NaLaTiSnO6 (P4mm)

NaLaTiSnO6 was built from NaLaZr2O6 (P4/mmm; itself made from SrTiO3 by substitution) by replacing Zr by Ti, then making a 1 + 1 superlattice of Ti and Sn (001) planes.

The geometry is from PBEsol (VASP, 520 eV cutoff) under symmetry constraints. Single-point runs followed with r2SCAN (GPAW). Values from the machine-learned potential SevenNet-l3i5 follow a separate relaxation.

Computing times, on virtual CPUs of a shared server
Method | k-points | One run
PBEsol (VASP) | 6×6×3 | not given
r2SCAN (GPAW) | 6×6×3 | 35 min on 2 CPUs
SevenNet-l3i5 | n/a | under 1 s on 1 CPU
One run is the wall time to compute the 10-atom cell from scratch, at fixed geometry with those k-points, plus any analysis of its bands, orbitals and charges, which differs between methods.

A machine-learned potential finds that this structure, once disturbed, distorts and gains at least 43 meV per atom.

The crystal is tetragonal (P4mm). Its primitive cell in extended XYZ format, in Å:
10
Lattice="3.9356 0 0 0 3.9356 0 0 0 8.0099" pbc="T T T"
O 0 1.968 1.691
O 1.968 0 1.691
O 1.968 1.968 7.929
O 0 1.968 6.139
O 1.968 0 6.139
O 1.968 1.968 4.095
Na 0 0 4.363
Sn 1.968 1.968 2.089
Ti 1.968 1.968 5.983
La 0 0 7.941

Na has 8 O at 2.65 to 2.80 Å; Ti has 6 O at 1.89 to 1.97 Å; Sn has 6 O at 2.01 to 2.17 Å.

Property | Method and value
Band gap (eV) | PBEsol gives 1.92, r2SCAN gives 2.40
Formation energy (eV/atom) | PBEsol gives −2.674, SevenNet-l3i5 gives −2.561
Volume per atom (Å³) | PBEsol gives 12.41, SevenNet-l3i5 gives 12.80

In PBEsol the gap is indirect; the valence edge is mainly O p; the conduction edge is mainly Ti d.

At 0 K, SevenNet-l3i5 finds it unstable, with imaginary vibration at the zone centre (down to 124i cm⁻¹).